Ca5Ni9As7 (P-6)

The starting structure is Materials Project mp-1214157.

Method
VASP relaxed the atoms and the lattice in PBE, with PBE PAW potentials (Ca_pv, Ni_pv, As), a 520 eV cutoff, Gaussian smearing of 0.1 eV and 3×3×7 k-points along the computed cell's own vectors. The spins are collinear and spin–orbit coupling is left out, so no moment has an orbital part. An atom's moment is the part within a sphere round it, so the atoms' moments needn't add up to the cell's.

Computing times, on virtual CPUs of a shared Intel Xeon server
Method | k-points | Work | Runs | Total CPU time
PBE (VASP) | 3×3×7 | 1 cell of 21 atoms, relaxed | 4 | 12 h
A total includes any relaxation, mostly from another method's geometry, and further runs for band edges, spin states, other properties or references, whose cells and meshes can differ.

The PBE formation energy is against the pure elements, each relaxed by the same method, and has no fitted corrections. In a test on known compounds, such values lay typically 0.05 eV per atom from measured enthalpies, and over 0.18 in one case of ten. It doesn't show whether the crystal is stable against other compounds.

Results
Property | Method and value
Net spin moment of the 21-atom cell | PBE gives 0.00 μB
Formation energy | PBE gives −0.650 eV/atom
Volume | PBE gives 16.87 Å³ per atom

In PBE the state given has no atom with a moment of 0.1 μB or more, and no gap or one of under 0.1 eV. Its spins started with sizes of 1.5 μB on Ni. The crystal was first relaxed from a start with parallel spins, and two other patterns of signs were then tried at that geometry. Both ended with much the same moments as the first. An order that wasn't tried may lie lower. The relaxation kept the symmetry of the atoms and their starting spins. Any distortions of under 0.02 Å were then averaged out.

Structure
The crystal is hexagonal, P-6 (No. 174), with a = 10.168 Å, c = 3.958 Å. These and the sites are of the conventional cell, and the computed one has 21 atoms.

Element | Site | Position | Spin moment in PBE (μB)
Ca | 3k | 0.1263, 0.2381, 1/2 | 0.00
Ca | 1e | 2/3, 1/3, 0 | 0.00
Ca | 1d | 1/3, 2/3, 1/2 | 0.00
Ni | 3j | 0.6000, 0.0063, 0 | 0.00
Ni | 3j | 0.2954, 0.1160, 0 | 0.00
Ni | 3k | 0.4590, 0.0586, 1/2 | 0.00
As | 3k | 0.4220, 0.2731, 1/2 | 0.00
As | 1a | 0, 0, 0 | 0.00
As | 3j | 0.0927, 0.4340, 0 | 0.00